Crystal record: Li3PO4 (I-42m)

This crystal was modelled from Cu3VO4 (I-42m) by replacing Cu by Li, then replacing V by P.

The geometry is from PBEsol (VASP, 520 eV cutoff) under symmetry constraints. Values from the hybrid HSE06 (VASP), the machine-learned potential PET-OMat-S and r2SCAN (VASP) follow a separate relaxation.

Computing times, on virtual CPUs of a shared Intel Xeon server
Method | k-points | One run
PBEsol (VASP) | 8×8×8 | 48 s on 1 CPU
r2SCAN (VASP) | 8×8×8 | 2.8 min on 1 CPU
r2SCAN-L (VASP) | 8×8×8 | 64 s on 1 CPU
DD-r2SCANH (VASP) | 5×5×5 | 7.7 min on 8 CPUs
HSE06 (VASP) | 4×4×4 | 1.9 min on 16 CPUs
RPA@r2SCAN (VASP) | n/a | 30 min on 8 CPUs
PET-OMat-S | n/a | under 1 s on 1 CPU
One run is the wall time to compute the 8-atom cell from scratch, at fixed geometry with those k-points, plus any analysis of its bands, orbitals and charges, which differs between methods. One run of DD-r2SCANH (VASP) leaves out the run for its permittivity. Semilocal runs correct the energies, forces and stresses of HSE06 (VASP) for a coarse k-mesh, and a single run's time leaves them out. The RPA's time for a cell covers about twenty starts of its program, on the primitive cell and several k-meshes, which count as one run.

The formation energy's elemental references include orthorhombic P. The HSE06 k-mesh is coarse, which can put its gap about 0.05 eV off.

data_Li3PO4
_symmetry_space_group_name_H-M 'I-42m'
_symmetry_Int_Tables_number 121
_cell_length_a 4.328
_cell_length_b 4.328
_cell_length_c 8.222
_cell_angle_alpha 90
_cell_angle_beta 90
_cell_angle_gamma 90
loop_
_atom_site_label
_atom_site_fract_x
_atom_site_fract_y
_atom_site_fract_z
O1 0.2928 0.2928 0.1094
P1 0 0 0.5
Li1 0 0 0
Li2 0 0.5 0.25

Li has 4 O at 1.94 to 2.00 Å; P has 4 O at 1.55 Å.

At 0 K, PBEsol finds no imaginary vibration at the zone centre. The RPA's numerical error is about 5 meV per atom in a crystal with a clear gap and 15 in one without, or at times three times that, so it doesn't resolve smaller differences. In RPA@r2SCAN (VASP), at the PBEsol geometry and so with some strain energy, this crystal's formation energy from the elements is −2.593 eV/atom.

Property | PBEsol | HSE06 | PET-OMat-S | r2SCAN
Band gap (eV) | 5.93 | 8.00 | n/a | 6.92
Formation energy (eV/atom) | −2.471 | −2.540 | n/a | −2.633
Volume per atom (Å³) | 9.62 | 9.60 | 9.88 | 9.49
Mean static permittivity | 5.5 | n/a | n/a | n/a
Bulk modulus (GPa) | 78 | n/a | 73 | n/a
Harmonic-mean electron mass (m_e) | 0.614 | 0.610 | n/a | 0.623
Long-wavelength refractive index | 1.61 | n/a | n/a | n/a

In PBEsol the gap is indirect; the valence edge is mainly O p; the conduction edge is mainly O s. The hybrid DD-r2SCANH in the program VASP disagrees on the band gap, giving 10.34 eV.

A sample of this composition has been made, with a cell that fits Pmn21 (Tarte, 1967).